Relaxed structures: Cd5SSe2Te2

Films of Cd5SSe2Te2 with (010) faces were cut to different thicknesses. Each has the bulk's composition, and bare surfaces. Indices refer to the conventional cell of the ordered crystal (Cm). The in-plane lattice was held at the bulk's, and all atoms relaxed.

Cd5SSe2Te2 (Cm), relaxed in HSE06:
{"group": "Cm", "cell": {"a": 14.66, "b": 4.433, "c": 10.845, "beta": 119.74}, "sites": [["Cd", "2a", 0.1165, 0.5, 0.4166], ["Cd", "2a", 0.1875, 0, 0.7971], ["Cd", "2a", 0.303, 0.5, 0.1875], ["Cd", "2a", 0.407, 0, 0.6202], ["Cd", "2a", 0.4864, 0.5, 0.9775], ["S", "2a", 0.4971, 0.5, 0.7485], ["Se", "2a", 0.2084, 0, 0.5646], ["Se", "2a", 0.2902, 0.5, 0.9349], ["Te", "2a", 0.0967, 0.5, 0.1437], ["Te", "2a", 0.4071, 0, 0.3594]]}

Cd5SSe2Te2 (Cm), relaxed in PBEsol:
{"group": "Cm", "cell": {"a": 14.506, "b": 4.388, "c": 10.725, "beta": 119.8}, "sites": [["Cd", "2a", 0.0138, 0, 0.0228], ["Cd", "2a", 0.0928, 0.5, 0.3793], ["Cd", "2a", 0.1968, 0, 0.8126], ["Cd", "2a", 0.313, 0.5, 0.2029], ["Cd", "2a", 0.383, 0, 0.5831], ["S", "2a", 0.0032, 0, 0.2519], ["Se", "2a", 0.21, 0, 0.0657], ["Se", "2a", 0.2915, 0.5, 0.4349], ["Te", "2a", 0.0927, 0.5, 0.6404], ["Te", "2a", 0.4032, 0, 0.8563]]}

The (010) surface of Cd5SSe2Te2 (Cm), 4.4 Å film, relaxed in HSE06:
20
Lattice="13.2215 -0.0076 0 -2.9258 10.443 0 0 0 15.1943" pbc="T T F"
Te -1.129 9.927 5.938
Te 10.416 5.621 5.954
Se 8.9 1.383 6.442
Se 3.283 3.663 6.411
S 4.633 7.721 6.752
Cd -0.891 7.37 6.992
Cd 10.748 3.107 7.083
Cd 3.529 1.214 7.265
Cd 6.33 9.423 7.388
Cd 4.929 5.358 7.496
Cd 13.002 0.133 7.699
Cd 1.182 4.205 7.807
Cd 8.677 6.432 7.929
Cd 2.674 8.332 8.111
Cd 7.183 2.144 8.202
S -0.515 2.504 8.442
Se 0.826 6.608 8.753
Se 8.431 8.881 8.783
Te 5.268 0.403 9.241
Te 6.945 4.702 9.257

The (010) surface of Cd5SSe2Te2 (Cm), 4.4 Å film, relaxed in PBEsol:
20
Lattice="13.0687 0.0004 0 -2.8856 10.3298 0 0 0 15.1943" pbc="T T F"
Te 10.321 5.565 5.973
Te -1.121 9.817 5.969
Se 8.82 1.371 6.4
Se 3.226 3.628 6.384
S 4.58 7.644 6.683
Cd -0.869 7.292 7.049
Cd 10.636 3.075 7.118
Cd 3.483 1.212 7.283
Cd 6.257 9.321 7.379
Cd 4.861 5.309 7.473
Cd 12.839 0.144 7.721
Cd 1.166 4.156 7.816
Cd 8.574 6.377 7.911
Cd 7.108 2.127 8.145
Cd 2.659 8.239 8.076
S -0.512 2.479 8.511
Se 0.843 6.536 8.794
Se 8.318 8.793 8.81
Te 5.23 0.4 9.221
Te 6.856 4.653 9.226

The (010) surface of Cd5SSe2Te2 (Cm), 4.4 Å film, relaxed in r2SCAN:
20
Lattice="13.1826 0.0061 0 -2.9063 10.431 0 0 0 15.1943" pbc="T T F"
Te -1.116 9.916 5.942
Te 10.404 5.624 5.953
Se 8.89 1.389 6.422
Se 3.273 3.662 6.399
S 4.63 7.719 6.715
Cd -0.884 7.366 7.023
Cd 10.72 3.116 7.107
Cd 3.512 1.221 7.279
Cd 6.316 9.42 7.387
Cd 4.912 5.361 7.49
Cd 12.956 0.148 7.704
Cd 1.177 4.202 7.807
Cd 8.65 6.439 7.916
Cd 2.675 8.329 8.087
Cd 7.16 2.153 8.172
S -0.508 2.5 8.479
Se 0.845 6.602 8.772
Se 8.411 8.881 8.796
Te 5.266 0.405 9.241
Te 6.928 4.703 9.253

The (010) surface of Cd5SSe2Te2 (Cm), 6.6 Å film, relaxed in HSE06:
30
Lattice="13.2215 -0.0076 0 -2.9258 10.443 0 0 0 17.3886" pbc="T T F"
Te 10.378 5.628 6.194
Te -1.553 9.988 6.172
Se 8.985 1.412 6.394
Se 2.815 3.798 6.365
S 4.473 7.823 6.528
Cd 3.376 1.321 6.838
Cd 10.935 3.029 6.95
Cd 4.779 5.393 6.898
Cd -0.843 7.414 6.881
Cd 6.379 9.344 6.958
Cd 0.132 0 8.694
Te 5.294 0.5 8.694
Cd 7.752 1.934 8.694
S -0.538 2.52 8.694
Cd 1.543 4.1 8.694
Te 6.782 4.626 8.694
Cd 9.145 6.216 8.694
Se 0.927 6.736 8.694
Cd 3.182 8.218 8.694
Se 8.278 8.778 8.694
Cd 10.935 3.029 10.439
Cd 6.379 9.344 10.431
Cd 4.779 5.393 10.491
Cd -0.843 7.414 10.507
Cd 3.376 1.321 10.551
S 4.473 7.823 10.861
Se 8.985 1.412 10.994
Se 2.815 3.798 11.023
Te 10.378 5.628 11.195
Te -1.553 9.988 11.217

The (010) surface of Cd5SSe2Te2 (Cm), 6.6 Å film, relaxed in PBEsol:
30
Lattice="13.0687 0.0004 0 -2.8856 10.3298 0 0 0 17.3886" pbc="T T F"
Te 10.254 5.573 6.201
Te -1.539 9.883 6.18
Se 8.873 1.404 6.391
Se 2.77 3.767 6.365
S 4.411 7.749 6.522
Cd 3.323 1.315 6.895
Cd -0.844 7.339 6.934
Cd 10.8 3.005 7
Cd 4.713 5.343 6.957
Cd 6.297 9.25 7.012
Te 5.255 0.494 8.694
Cd 7.694 1.912 8.694
S -0.508 2.484 8.694
Cd 1.55 4.041 8.694
Te 6.732 4.578 8.694
Cd 9.077 6.151 8.694
Se 0.94 6.652 8.694
Cd 3.17 8.122 8.694
Se 8.214 8.687 8.694
Cd -2.725 10.323 8.694
Cd 10.8 3.005 10.389
Cd 4.713 5.343 10.432
Cd 6.297 9.25 10.376
Cd 3.323 1.315 10.494
Cd -0.844 7.339 10.455
S 4.411 7.749 10.867
Se 8.873 1.404 10.997
Se 2.77 3.767 11.024
Te 10.254 5.573 11.187
Te -1.539 9.883 11.209

The (010) surface of Cd5SSe2Te2 (Cm), 6.6 Å film, relaxed in r2SCAN:
30
Lattice="13.1826 0.0061 0 -2.9063 10.431 0 0 0 17.3886" pbc="T T F"
Te 10.358 5.63 6.183
Te -1.547 9.984 6.16
Se 8.965 1.413 6.388
Se 2.797 3.807 6.357
S 4.461 7.824 6.518
Cd 3.349 1.333 6.862
Cd 4.757 5.396 6.924
Cd -0.843 7.415 6.899
Cd 10.904 3.036 6.966
Cd 6.365 9.338 6.981
Te 5.285 0.506 8.694
Cd 7.751 1.934 8.694
S -0.518 2.511 8.694
Cd 1.549 4.097 8.694
Te 6.78 4.627 8.694
Cd 9.152 6.21 8.694
Se 0.939 6.731 8.694
Cd 3.189 8.211 8.694
Se 8.281 8.77 8.694
Cd -2.758 10.423 8.694
Cd 10.904 3.036 10.423
Cd 6.365 9.338 10.408
Cd 3.349 1.333 10.526
Cd 4.757 5.396 10.465
Cd -0.843 7.415 10.49
S 4.461 7.824 10.871
Se 8.965 1.413 11.001
Se 2.797 3.807 11.031
Te 10.358 5.63 11.206
Te -1.547 9.984 11.229

The (010) surface of Cd5SSe2Te2 (Cm), 8.8 Å film, relaxed in HSE06:
40
Lattice="13.2215 -0.0076 0 -2.9258 10.443 0 0 0 19.583" pbc="T T F"
Te 10.444 5.645 6.114
Te -1.52 9.941 6.122
Se 9.01 1.446 6.323
Se 2.803 3.745 6.317
S 4.452 7.823 6.503
Cd 3.345 1.288 6.944
Cd 4.69 5.393 6.959
Cd 10.873 3.092 7.097
Cd -0.851 7.417 7.059
Cd 6.278 9.406 7.062
Cd 8.983 6.348 8.398
Cd 0.01 0.051 8.495
Cd 7.614 2.019 8.461
Cd 1.482 4.065 8.574
Cd 3.123 8.195 8.601
Te 6.709 4.69 8.72
Te 5.272 0.475 8.763
S -0.605 2.545 8.809
Se 0.919 6.69 8.829
Se 8.168 8.866 8.783
Se 8.993 1.465 10.754
Se 3.02 3.648 10.8
Te 10.42 5.693 10.819
S 4.543 7.763 10.774
Te -1.365 9.915 10.863
Cd 11.197 2.97 10.982
Cd 6.63 9.282 11.009
Cd 5.158 5.268 11.088
Cd -0.459 7.244 11.122
Cd 3.835 1.13 11.185
Cd 7.223 2.191 12.524
Cd 1.13 4.189 12.521
Cd 2.799 8.317 12.485
Cd 12.763 0.168 12.624
Cd 8.493 6.506 12.639
S -0.696 2.605 13.08
Se 0.936 6.671 13.26
Se 7.951 8.963 13.266
Te 5.297 0.427 13.469
Te 6.554 4.716 13.461

The (010) surface of Cd5SSe2Te2 (Cm), 8.8 Å film, relaxed in PBEsol:
40
Lattice="13.0687 0.0004 0 -2.8856 10.3298 0 0 0 19.583" pbc="T T F"
Te 10.334 5.584 6.13
Te -1.499 9.831 6.143
Se 8.908 1.435 6.324
Se 2.76 3.713 6.329
S 4.39 7.75 6.503
Cd 3.286 1.285 7.017
Cd 4.617 5.347 7.03
Cd -0.853 7.34 7.128
Cd 6.19 9.314 7.126
Cd 10.733 3.065 7.164
Cd 8.9 6.289 8.397
Cd 0.025 0.049 8.504
Cd 7.541 2.001 8.458
Cd 1.475 4.011 8.583
Cd 3.099 8.105 8.604
Te 6.649 4.645 8.74
Te 5.222 0.473 8.791
S -0.586 2.512 8.837
Se 8.092 8.778 8.803
Se 0.923 6.61 8.86
Se 8.9 1.445 10.723
S 4.505 7.677 10.746
Se 3 3.613 10.78
Te 10.313 5.638 10.792
Te -1.328 9.81 10.843
Cd 11.076 2.94 10.979
Cd 6.567 9.176 11
Cd 5.117 5.214 11.079
Cd -0.437 7.166 11.125
Cd 3.809 1.124 11.186
Cd 2.756 8.23 12.419
Cd 7.124 2.175 12.455
Cd 1.099 4.149 12.457
Cd 12.594 0.183 12.553
Cd 8.378 6.45 12.566
S -0.701 2.585 13.08
Se 0.93 6.6 13.259
Se 7.851 8.878 13.254
Te 6.478 4.666 13.44
Te 5.243 0.419 13.453

The (010) surface of Cd5SSe2Te2 (Cm), 8.8 Å film, relaxed in r2SCAN:
40
Lattice="13.1826 0.0061 0 -2.9063 10.431 0 0 0 19.583" pbc="T T F"
Te 10.433 5.645 6.104
Te -1.512 9.934 6.116
Se 8.999 1.447 6.311
Se 2.782 3.751 6.308
S 4.441 7.823 6.485
Cd 3.313 1.301 6.976
Cd 4.657 5.398 6.985
Cd 10.838 3.101 7.125
Cd -0.852 7.418 7.088
Cd 6.257 9.403 7.089
Cd 7.608 2.025 8.448
Cd 8.979 6.352 8.389
Cd 0.017 0.047 8.497
Cd 1.482 4.059 8.574
Cd 3.126 8.188 8.591
Te 6.703 4.693 8.717
Te 5.265 0.481 8.766
S -0.593 2.538 8.828
Se 0.931 6.682 8.842
Se 8.161 8.864 8.794
Se 8.975 1.469 10.741
Se 3.023 3.646 10.789
Te 10.403 5.699 10.817
S 4.545 7.756 10.755
Te -1.342 9.906 10.866
Cd 11.17 2.976 10.992
Cd 6.621 9.277 11.008
Cd 5.155 5.265 11.086
Cd -0.437 7.237 11.135
Cd 3.841 1.133 11.194
Cd 7.192 2.206 12.495
Cd 1.119 4.185 12.494
Cd 2.794 8.313 12.458
Cd 12.701 0.186 12.598
Cd 8.451 6.52 12.607
S -0.697 2.605 13.098
Se 0.955 6.659 13.272
Se 7.92 8.969 13.275
Te 5.294 0.426 13.479
Te 6.532 4.721 13.467
